Trigonal Nb2W2S7Se from first principles

The starting structure is that of WS2 (P6_3/mmc), with 1/8 of the S replaced by Se and 1/2 of the W replaced by Nb in one ordered arrangement.

GPAW relaxed the cell in PBE+D3(BJ), with GPAW's PBE PAW data sets, plane waves to 500 eV, Gaussian smearing of 0.1 eV, D3(BJ) dispersion.

Computing times, on virtual CPUs of a shared server
Method | k-points | One run
PBE+D3(BJ) (GPAW) | 11×11×1 | 82 s on 4 CPUs
MS2 (GPAW) | 11×11×1 | 3.6 min on 4 CPUs
One run is the wall time to compute the 12-atom cell from scratch, at fixed geometry with those k-points, plus any analysis of its bands, orbitals and charges, which differs between methods.

The density of states is a broadened average over interpolated bands, and can be 20% or more from the value at the Fermi level itself. The formation energy's elemental references include the S8 molecule. The k-mesh alone can make changes of about 3% in the density of states, so its trend here is hardly resolved.

Trigonal, P3m1 (No. 156), with a = 3.235 Å, c = 24.196 Å
S 1c (2/3, 1/3, 0.0562), 1b (1/3, 2/3, 0.4450), 1c (2/3, 1/3, 0.1874), 1b (1/3, 2/3, 0.8104), 1c (2/3, 1/3, 0.5626), 1b (1/3, 2/3, 0.9381), 1c (2/3, 1/3, 0.6903)
Se 1b (1/3, 2/3, 0.3071)
Nb 1b (1/3, 2/3, 0.1219), 1c (2/3, 1/3, 0.3803)
W 1b (1/3, 2/3, 0.6265), 1c (2/3, 1/3, 0.8742)

Property | PBE+D3(BJ)
Formation energy (eV/atom) | −1.011
Volume per atom (Å³) | 18.28
Density of states within 0.4 eV of E_F (states/eV per atom) | 0.36

It has no band gap in PBE+D3(BJ), and the states at the Fermi level are mainly Nb d. The tight-binding model GFN1-xTB disagrees on the density of states within 0.4 eV of E_F, giving 0.53 states/eV per atom.